Relaxed structures: LaAgSi

In LaAgSi, every Ag atom was replaced by Mg, Ga, Cd or Hg. Each began in the structure of LaAgSi, and the atoms and the lattice relaxed within its symmetry.

LaAgSi (I41md), relaxed in rMS-RPBEl (VASP):
{"group": "I4_1md", "cell": {"a": 4.321, "c": 15.268}, "sites": [["Ag", "4a", 0, 0, 0.5839], ["La", "4a", 0, 0, 0.9987], ["Si", "4a", 0, 0, 0.4174]]}

LaMgSi (I41md), relaxed in r2SCAN (our DFT code):
{"group": "I4_1md", "cell": {"a": 4.446, "c": 15.562}, "sites": [["La", "4a", 0, 0, 0.0005], ["Mg", "4a", 0, 0, 0.5829], ["Si", "4a", 0, 0, 0.4166]]}

LaMgSi (I41md), relaxed in PBEsol (our DFT code):
{"group": "I4_1md", "cell": {"a": 4.371, "c": 15.513}, "sites": [["La", "4a", 0, 0, 0.9998], ["Mg", "4a", 0, 0, 0.5828], ["Si", "4a", 0, 0, 0.4173]]}

LaGaSi (I41md), relaxed in r2SCAN (our DFT code):
{"group": "I4_1md", "cell": {"a": 4.33, "c": 14.365}, "sites": [["Ga", "4a", 0, 0, 0.5833], ["La", "4a", 0, 0, 0.0004], ["Si", "4a", 0, 0, 0.4162]]}

LaGaSi (I41md), relaxed in PBEsol (our DFT code):
{"group": "I4_1md", "cell": {"a": 4.256, "c": 14.335}, "sites": [["Ga", "4a", 0, 0, 0.5834], ["La", "4a", 0, 0, 0.0001], ["Si", "4a", 0, 0, 0.4164]]}

LaHgSi (I41md), relaxed in PBEsol (our DFT code):
{"group": "I4_1md", "cell": {"a": 4.35, "c": 15.237}, "sites": [["Hg", "4a", 0, 0, 0.5831], ["La", "4a", 0, 0, 0.9994], ["Si", "4a", 0, 0, 0.4173]]}

LaHgSi (I41md), relaxed in rMS-RPBEl (VASP):
{"group": "I4_1md", "cell": {"a": 4.403, "c": 15.354}, "sites": [["Hg", "4a", 0, 0, 0.5832], ["La", "4a", 0, 0, 0.9995], ["Si", "4a", 0, 0, 0.4173]]}

LaHgSi (I41md), relaxed in r2SCAN+SOC (our DFT code):
{"group": "I4_1md", "cell": {"a": 4.401, "c": 15.286}, "sites": [["Hg", "4a", 0, 0, 0.5831], ["La", "4a", 0, 0, 0.9997], ["Si", "4a", 0, 0, 0.4171]]}

LaHgSi (I41md), relaxed in HSE06 (our DFT code):
{"group": "I4_1md", "cell": {"a": 4.398, "c": 15.343}, "sites": [["Hg", "4a", 0, 0, 0.5831], ["La", "4a", 0, 0, 0.9996], ["Si", "4a", 0, 0, 0.4173]]}

LaCdSi (I41md), held on the lattice of LaAgSi, relaxed in r2SCAN (our DFT code):
{"group": "I4_1md", "cell": {"a": 4.323, "c": 15.313}, "sites": [["Cd", "4a", 0, 0, 0.5829], ["La", "4a", 0, 0, 0.9991], ["Si", "4a", 0, 0, 0.4178]]}

LaCdSi (I41md), held on the lattice of LaAgSi, relaxed in PBEsol (our DFT code):
{"group": "I4_1md", "cell": {"a": 4.261, "c": 15.172}, "sites": [["Cd", "4a", 0, 0, 0.5829], ["La", "4a", 0, 0, 0.999], ["Si", "4a", 0, 0, 0.418]]}
